Computed properties of Pb4HgSTe4 (R3m)

Pb4HgSTe4 was derived from Pb4CdSTe4 (R3m; itself made from PbTe by substitution) by replacing Cd by Hg.

We optimised the atoms and lattice with plane-wave PBEsol in our DFT code, keeping the symmetry. We then ran the hybrid HSE06 (our DFT code) on the result. For comparison we relaxed it with the machine-learned potential PET-OMAD-S.

Computing times, on virtual CPUs of a shared AMD EPYC server
Method | k-points | One run
PBEsol (our DFT code) | 7×7×7 | 1.9 min on 1 CPU
r2SCAN (our DFT code) | 7×7×7 | 2.3 min on 2 CPUs
HSE06 (our DFT code) | 4×4×4 | 1.7 min on 4 CPUs
PET-OMAD-S | n/a | under 1 s on 1 CPU
One run is the wall time to compute the 10-atom cell from scratch, at fixed geometry with those k-points, plus any analysis of its bands, orbitals and charges, which differs between methods. Semilocal runs correct the energies, forces and stresses of HSE06 (our DFT code) for a coarse k-mesh, and a single run's time leaves them out.

A machine-learned potential finds that this structure, once disturbed, distorts and gains at least 21 meV per atom. Spin-orbit coupling is left out of the properties listed below, though the crystal holds Hg, Pb and Te. The formation energy's elemental references include the S8 molecule. The HSE06 k-mesh is coarse, which can put its gap about 0.05 eV off.

The crystal is trigonal (R3m). Its primitive cell in POSCAR format:
Pb4HgSTe4
1.0
-2.2139 3.8346 0
2.2139 3.8346 0
-2.2139 -1.2782 -17.9114
S Hg Te Pb
1 1 4 4
Direct
0.2019 0.5963 0.3944
0.2973 0.4054 0.1081
0.9946 0.0108 0.0162
0.6002 0.7996 0.1995
0.804 0.3919 0.5879
0.3993 0.2014 0.802
0.8973 0.2054 0.308
0.5067 0.9866 0.4799
0.1017 0.7966 0.6949
0.697 0.606 0.909

Hg has 6 Te at 3.04 Å.

Band gap (eV): PBEsol gives 0.17, HSE06 gives 0.51
Formation energy (eV/atom): PBEsol gives −0.319, PET-OMAD-S gives −0.324
Volume per atom (Å³): PBEsol gives 30.41, PET-OMAD-S gives 30.51
Harmonic-mean electron mass (m_e): HSE06 gives 0.191
Harmonic-mean hole mass (m_e): HSE06 gives 0.34
Highest TO phonon at Γ (cm⁻¹): PBEsol gives 182, PET-OMAD-S gives 180

At 0 K, PBEsol finds it unstable against strain, though PBEsol in the program VASP finds no imaginary vibration at the zone centre.